Relaxed structures: U2AsN2

The amount of Si in U2AsN2 was varied, by putting it in place of one As atom in cells of 30 and 20 atoms. In each cell the atoms and the lattice relaxed.

Si substituting for As in U2AsN2 (P-3m1), 16.7% Si, spin-polarized, relaxed in PBEsol:
{"group": "P-31m", "cell": {"a": 6.534, "c": 13.271}, "sites": [["As", "1b", 0, 0, 0.5], ["As", "2c", "1/3", "2/3", 0], ["As", "2d", "1/3", "2/3", 0.5], ["N", "6k", 0, 0.3331, 0.6878], ["N", "6k", 0, 0.3339, 0.1871], ["Si", "1a", 0, 0, 0], ["U", "6k", 0, 0.3327, 0.8565], ["U", "6k", 0, 0.3334, 0.3556]]}

Si substituting for As in U2AsN2 (P-3m1), 25% Si, spin-polarized, relaxed in PBEsol:
{"group": "P-3m1", "cell": {"a": 7.541, "c": 6.632}, "sites": [["As", "3e", 0, 0.5, 0], ["N", "2d", "1/3", "2/3", 0.6254], ["N", "6i", 0.1666, 0.3332, 0.3752], ["Si", "1a", 0, 0, 0], ["U", "2d", "1/3", "2/3", 0.288], ["U", "6i", 0.1663, 0.3326, 0.7124]]}
